Crystal record: TaIrCo2 (Amm2)

TaIrCo2 was derived from NbIrCo2 (Amm2) by replacing Nb by Ta.

Structure relaxed by r2SCAN in the program VASP. Also run on that structure: RPA@r2SCAN (VASP). Relaxed separately: PBEsol (Quantum ESPRESSO).

Computing times, on virtual CPUs of a shared Intel Xeon server
Method | k-points | One run
r2SCAN (VASP) | 9×8×8 | not given
r2SCAN (GPAW) | 9×8×8 | 3.4 min on 8 CPUs
PBEsol (Quantum ESPRESSO) | 9×8×8 | not given
RPA@r2SCAN (VASP) | n/a | not given
One run is the wall time to compute the 8-atom cell from scratch, at fixed geometry with those k-points, plus any analysis of its bands, orbitals and charges, which differs between methods. The RPA's time for a cell covers about twenty starts of its program, on the primitive cell and several k-meshes, which count as one run.

The properties listed below are for a state with no moment on Co. The RPA's numerical error is about 5 meV per atom in a crystal with a clear gap and 15 in one without, or at times three times that, so it doesn't resolve smaller differences. Its formation energies count from magnetic elements whose own energies can be 0.1 to 0.2 eV per atom off. The density of states is a broadened average over interpolated bands, and can be 20% or more from the value at the Fermi level itself. The k-mesh alone can make changes of about 3% in the density of states, so its trend here is hardly resolved.

Formation energy (eV/atom): r2SCAN gives −0.272, PBEsol gives −0.364, RPA@r2SCAN gives −0.335
Volume per atom (Å³): r2SCAN gives 12.95, PBEsol gives 12.74
Density of states at E_F (states/eV per atom): r2SCAN gives 0.73, PBEsol gives 0.78

It has no band gap in r2SCAN, and the states at the Fermi level are mainly Co d.

At 0 K, the machine-learned potential MACE-MPA-0 finds no imaginary vibration in a supercell of 64 atoms.

The crystal is orthorhombic (Amm2). Its primitive cell in extended XYZ format, in Å:
8
Lattice="0 4.2316 0 2.6714 0 -4.5827 -2.6714 0 -4.5827" pbc="T T T"
Co 0 0 -4.477
Co 0 2.116 -1.526
Co -1.264 0 -2.228
Co 1.264 0 -2.228
Ta 0 0 -9.159
Ta 0 2.116 -6.045
Ir -1.291 2.116 -3.711
Ir 1.291 2.116 -3.711